Relaxed structures: Cd5ZnS5Te

In Cd5ZnS5Te, one Cd atom in 20 (site 1 of 5) was replaced by Ga or In. All runs used one cell of 48 atoms, in which the atoms and the lattice relaxed.

Cd5ZnS5Te (P3m1), relaxed in B3LYP:
{"group": "P3m1", "cell": {"a": 4.245, "c": 20.927}, "sites": [["Cd", "1a", 0, 0, 0.4832], ["Cd", "1a", 0, 0, 0.8457], ["Cd", "1c", "2/3", "1/3", 0.0099], ["Cd", "1c", "2/3", "1/3", 0.3186], ["Cd", "1c", "2/3", "1/3", 0.6824], ["S", "1a", 0, 0, 0.2786], ["S", "1a", 0, 0, 0.9691], ["S", "1c", "2/3", "1/3", 0.1336], ["S", "1c", "2/3", "1/3", 0.4422], ["S", "1c", "2/3", "1/3", 0.8051], ["Te", "1a", 0, 0, 0.6202], ["Zn", "1a", 0, 0, 0.1653]]}

Ga substituting for Cd (site 1 of 5) in Cd5ZnS5Te (P3m1), 1 in 20, spin-polarized, relaxed in r2SCAN:
{"group": "P3m1", "cell": {"a": 8.354, "c": 20.508}, "sites": [["Cd", "1a", 0, 0, 0.318], ["Cd", "1a", 0, 0, 0.6821], ["Cd", "1b", "1/3", "2/3", 0.1548], ["Cd", "1b", "1/3", "2/3", 0.5173], ["Cd", "3d", 0.0006, 0.5003, 0.9902], ["Cd", "3d", 0.3296, 0.1648, 0.1521], ["Cd", "3d", 0.3341, 0.1671, 0.5179], ["Cd", "3d", 0.5003, 0.0006, 0.3153], ["Cd", "3d", 0.5004, 0.0008, 0.6833], ["Ga", "1a", 0, 0, 0.9881], ["S", "1a", 0, 0, 0.1946], ["S", "1a", 0, 0, 0.5585], ["S", "1a", 0, 0, 0.8727], ["S", "1b", "1/3", "2/3", 0.0305], ["S", "1b", "1/3", "2/3", 0.7226], ["S", "3d", 0.0002, 0.5001, 0.5592], ["S", "3d", 0.312, 0.156, 0.0258], ["S", "3d", 0.3316, 0.1658, 0.7241], ["S", "3d", 0.5, 0.0001, 0.8662], ["S", "3d", 0.5012, 0.0025, 0.1917], ["Te", "1b", "1/3", "2/3", 0.3791], ["Te", "3d", 0.3351, 0.1675, 0.3802], ["Zn", "1b", "1/3", "2/3", 0.8357], ["Zn", "3d", 0.3389, 0.1695, 0.8375]]}

Ga substituting for Cd (site 1 of 5) in Cd5ZnS5Te (P3m1), 1 in 20, spin-polarized, relaxed in PBEsol:
{"group": "P3m1", "cell": {"a": 8.274, "c": 20.345}, "sites": [["Cd", "1a", 0, 0, 0.318], ["Cd", "1a", 0, 0, 0.6817], ["Cd", "1b", "1/3", "2/3", 0.1551], ["Cd", "1b", "1/3", "2/3", 0.5172], ["Cd", "3d", 0.0012, 0.5006, 0.99], ["Cd", "3d", 0.3297, 0.1648, 0.1523], ["Cd", "3d", 0.3342, 0.1671, 0.5177], ["Cd", "3d", 0.5003, 0.0006, 0.3152], ["Cd", "3d", 0.5004, 0.0008, 0.6829], ["Ga", "1a", 0, 0, 0.9882], ["S", "1a", 0, 0, 0.1948], ["S", "1a", 0, 0, 0.5582], ["S", "1a", 0, 0, 0.8722], ["S", "1b", "1/3", "2/3", 0.031], ["S", "1b", "1/3", "2/3", 0.7224], ["S", "3d", 0.0001, 0.5, 0.8661], ["S", "3d", 0.0003, 0.5001, 0.559], ["S", "3d", 0.3137, 0.1568, 0.0262], ["S", "3d", 0.3317, 0.1658, 0.7239], ["S", "3d", 0.5013, 0.0025, 0.1919], ["Te", "1b", "1/3", "2/3", 0.3793], ["Te", "3d", 0.3352, 0.1676, 0.3804], ["Zn", "1b", "1/3", "2/3", 0.836], ["Zn", "3d", 0.3383, 0.1691, 0.8377]]}

Ga substituting for Cd (site 1 of 5) in Cd5ZnS5Te (P3m1), 1 in 20, spin-polarized, relaxed in r2SCAN+D4:
{"group": "P3m1", "cell": {"a": 8.317, "c": 20.434}, "sites": [["Cd", "1a", 0, 0, 0.3179], ["Cd", "1a", 0, 0, 0.6821], ["Cd", "1b", "1/3", "2/3", 0.1547], ["Cd", "1b", "1/3", "2/3", 0.5173], ["Cd", "3d", 0.0003, 0.5002, 0.9902], ["Cd", "3d", 0.3297, 0.1648, 0.1519], ["Cd", "3d", 0.3342, 0.1671, 0.5179], ["Cd", "3d", 0.5003, 0.0007, 0.315], ["Cd", "3d", 0.5004, 0.0008, 0.6833], ["Ga", "1a", 0, 0, 0.988], ["S", "1a", 0, 0, 0.1945], ["S", "1a", 0, 0, 0.5585], ["S", "1a", 0, 0, 0.8725], ["S", "1b", "1/3", "2/3", 0.0305], ["S", "1b", "1/3", "2/3", 0.7228], ["S", "3d", 0, 0.5, 0.8661], ["S", "3d", 0.0003, 0.5001, 0.5593], ["S", "3d", 0.3121, 0.1561, 0.0257], ["S", "3d", 0.3316, 0.1658, 0.7242], ["S", "3d", 0.5013, 0.0026, 0.1916], ["Te", "1b", "1/3", "2/3", 0.3792], ["Te", "3d", 0.3351, 0.1676, 0.3804], ["Zn", "1b", "1/3", "2/3", 0.836], ["Zn", "3d", 0.3386, 0.1693, 0.8377]]}

In substituting for Cd (site 1 of 5) in Cd5ZnS5Te (P3m1), 1 in 20, relaxed in r2SCAN:
{"group": "P3m1", "cell": {"a": 8.378, "c": 20.608}, "sites": [["Cd", "1a", 0, 0, 0.3173], ["Cd", "1a", 0, 0, 0.6818], ["Cd", "1b", "1/3", "2/3", 0.1546], ["Cd", "1b", "1/3", "2/3", 0.5181], ["Cd", "3d", 0.0006, 0.5003, 0.3174], ["Cd", "3d", 0.0028, 0.5014, 0.9884], ["Cd", "3d", 0.3332, 0.1666, 0.5177], ["Cd", "3d", 0.3339, 0.167, 0.1556], ["Cd", "3d", 0.5001, 0.0002, 0.6817], ["In", "1a", 0, 0, 0.9898], ["S", "1a", 0, 0, 0.1942], ["S", "1a", 0, 0, 0.5584], ["S", "1a", 0, 0, 0.8657], ["S", "1b", "1/3", "2/3", 0.0305], ["S", "1b", "1/3", "2/3", 0.7215], ["S", "3d", 0.0004, 0.5002, 0.1944], ["S", "3d", 0.3331, 0.1665, 0.722], ["S", "3d", 0.3338, 0.1669, 0.0301], ["S", "3d", 0.5, 0.0001, 0.865], ["S", "3d", 0.5001, 0.0003, 0.5583], ["Te", "1b", "1/3", "2/3", 0.3809], ["Te", "3d", 0.3335, 0.1667, 0.3804], ["Zn", "1b", "1/3", "2/3", 0.8342], ["Zn", "3d", 0.339, 0.1695, 0.8347]]}

In substituting for Cd (site 1 of 5) in Cd5ZnS5Te (P3m1), 1 in 20, relaxed in PBEsol:
{"group": "P3m1", "cell": {"a": 8.297, "c": 20.437}, "sites": [["Cd", "1a", 0, 0, 0.3172], ["Cd", "1a", 0, 0, 0.6814], ["Cd", "1b", "1/3", "2/3", 0.1548], ["Cd", "1b", "1/3", "2/3", 0.518], ["Cd", "3d", 0.0006, 0.5003, 0.3172], ["Cd", "3d", 0.0032, 0.5016, 0.9883], ["Cd", "3d", 0.3333, 0.1667, 0.5175], ["Cd", "3d", 0.3338, 0.1669, 0.1557], ["Cd", "3d", 0.5001, 0.0003, 0.6815], ["In", "1a", 0, 0, 0.9899], ["S", "1a", 0, 0, 0.1944], ["S", "1a", 0, 0, 0.5581], ["S", "1a", 0, 0, 0.8655], ["S", "1b", "1/3", "2/3", 0.0307], ["S", "1b", "1/3", "2/3", 0.7213], ["S", "3d", 0.0001, 0.5, 0.865], ["S", "3d", 0.0004, 0.5002, 0.1945], ["S", "3d", 0.333, 0.1665, 0.7219], ["S", "3d", 0.3349, 0.1674, 0.0303], ["S", "3d", 0.5001, 0.0003, 0.5581], ["Te", "1b", "1/3", "2/3", 0.381], ["Te", "3d", 0.3335, 0.1667, 0.3806], ["Zn", "1b", "1/3", "2/3", 0.8345], ["Zn", "3d", 0.3386, 0.1693, 0.8351]]}

In substituting for Cd (site 1 of 5) in Cd5ZnS5Te (P3m1), 1 in 20, relaxed in r2SCAN+D4:
{"group": "P3m1", "cell": {"a": 8.34, "c": 20.538}, "sites": [["Cd", "1a", 0, 0, 0.3171], ["Cd", "1a", 0, 0, 0.6818], ["Cd", "1b", "1/3", "2/3", 0.1546], ["Cd", "1b", "1/3", "2/3", 0.5182], ["Cd", "3d", 0.0006, 0.5003, 0.3172], ["Cd", "3d", 0.0028, 0.5014, 0.9883], ["Cd", "3d", 0.3332, 0.1666, 0.5176], ["Cd", "3d", 0.3341, 0.167, 0.1555], ["Cd", "3d", 0.5001, 0.0003, 0.6818], ["In", "1a", 0, 0, 0.9898], ["S", "1a", 0, 0, 0.194], ["S", "1a", 0, 0, 0.5585], ["S", "1a", 0, 0, 0.8655], ["S", "1b", "1/3", "2/3", 0.0305], ["S", "1b", "1/3", "2/3", 0.7215], ["S", "3d", 0, 0.5, 0.8649], ["S", "3d", 0.0005, 0.5002, 0.1944], ["S", "3d", 0.3331, 0.1665, 0.7221], ["S", "3d", 0.3343, 0.1671, 0.0301], ["S", "3d", 0.5002, 0.0003, 0.5584], ["Te", "1b", "1/3", "2/3", 0.3811], ["Te", "3d", 0.3334, 0.1667, 0.3806], ["Zn", "1b", "1/3", "2/3", 0.8344], ["Zn", "3d", 0.3387, 0.1693, 0.8349]]}

In substituting for Cd (site 1 of 5) in Cd5ZnS5Te (P3m1), 1 in 20, relaxed in HSE06:
{"group": "P3m1", "cell": {"a": 8.394, "c": 20.652}, "sites": [["Cd", "1a", 0, 0, 0.3178], ["Cd", "1a", 0, 0, 0.6811], ["Cd", "1b", "1/3", "2/3", 0.1551], ["Cd", "1b", "1/3", "2/3", 0.5177], ["Cd", "3d", 0.0006, 0.5003, 0.3176], ["Cd", "3d", 0.0029, 0.5014, 0.9891], ["Cd", "3d", 0.3333, 0.1666, 0.5173], ["Cd", "3d", 0.3337, 0.1668, 0.1562], ["Cd", "3d", 0.5001, 0.0003, 0.681], ["In", "1a", 0, 0, 0.9904], ["S", "1a", 0, 0, 0.1947], ["S", "1a", 0, 0, 0.5579], ["S", "1a", 0, 0, 0.8672], ["S", "1b", "1/3", "2/3", 0.0309], ["S", "1b", "1/3", "2/3", 0.7206], ["S", "3d", 0.0004, 0.5002, 0.1947], ["S", "3d", 0.3317, 0.1659, 0.0304], ["S", "3d", 0.3331, 0.1665, 0.7213], ["S", "3d", 0.5, 0, 0.8656], ["S", "3d", 0.5001, 0.0002, 0.5578], ["Te", "1b", "1/3", "2/3", 0.3805], ["Te", "3d", 0.3336, 0.1668, 0.3801], ["Zn", "1b", "1/3", "2/3", 0.8337], ["Zn", "3d", 0.3395, 0.1698, 0.8344]]}
